Ti4NiAg (P4/mmm)

Ti4NiAg was built from Ti4NiCu (P4/mmm) by replacing Cu by Ag.

Structure relaxed by r2SCAN in our DFT code. Relaxed separately: the hybrid HSE06 (our DFT code), PBEsol (our DFT code) and the machine-learned potential PET-OMat-S.

Computing times, on virtual CPUs of a shared AMD EPYC server
Method | k-points | One run
r2SCAN (our DFT code) | 12×12×3 | 29 s on 1 CPU
r2SCAN (GPAW) | 12×12×3 | not given
PBEsol (our DFT code) | 12×12×3 | 21 s on 1 CPU
OFR2 (VASP) | 12×12×3 | not given
r2SCAN+rVV10 (our DFT code) | 12×12×3 | 21 s on 1 CPU
HSE06 (our DFT code) | 10×10×3 | 43 s on 4 CPUs
HSEsol (our DFT code) | 10×10×3 | 43 s on 4 CPUs
PET-OMat-S | n/a | under 1 s on 1 CPU
One run is the wall time to compute the 6-atom cell from scratch, at fixed geometry with those k-points, plus any analysis of its bands, orbitals and charges, which differs between methods.

The properties listed below are for a state with no moment on Ni. HSE06 tends to make a metal's bands too wide and its moments too large, so a GGA is often nearer to measurement. The density of states is a broadened average over interpolated bands, and can be 20% or more from the value at the Fermi level itself.

Tetragonal, P4/mmm (No. 123), with a = 2.970 Å, c = 10.739 Å
Ti 2g (0, 0, 0.3135), 2h (1/2, 1/2, 0.1427)
Ni 1a (0, 0, 0)
Ag 1d (1/2, 1/2, 1/2)

Property | Method and value
Formation energy (eV/atom) | r2SCAN gives −0.174, HSE06 gives −0.158, PBEsol gives −0.199, PET-OMat-S gives −0.191
Volume per atom (Å³) | r2SCAN gives 15.79, HSE06 gives 15.78, PBEsol gives 15.39, PET-OMat-S gives 16.01
Bulk modulus (GPa) | HSE06 gives 134, PBEsol gives 138, PET-OMat-S gives 120
Density of states at E_F (states/eV per atom) | r2SCAN gives 0.66, HSE06 gives 0.51, PBEsol gives 0.69
Shear modulus (GPa) | HSE06 gives 57, PBEsol gives 58, PET-OMat-S gives 55
Debye temperature from elasticity (K) | HSE06 gives 402, PBEsol gives 403, PET-OMat-S gives 394
Highest phonon at Γ (cm⁻¹) | HSE06 gives 328, PBEsol gives 318, PET-OMat-S gives 305

It has no band gap in r2SCAN, and the states at the Fermi level are mainly Ti d. It has none in HSE06 or HSEsol either. The force field EAM disagrees on the shear modulus, giving 34 GPa.

At 0 K, PBEsol finds no imaginary vibration at the zone centre.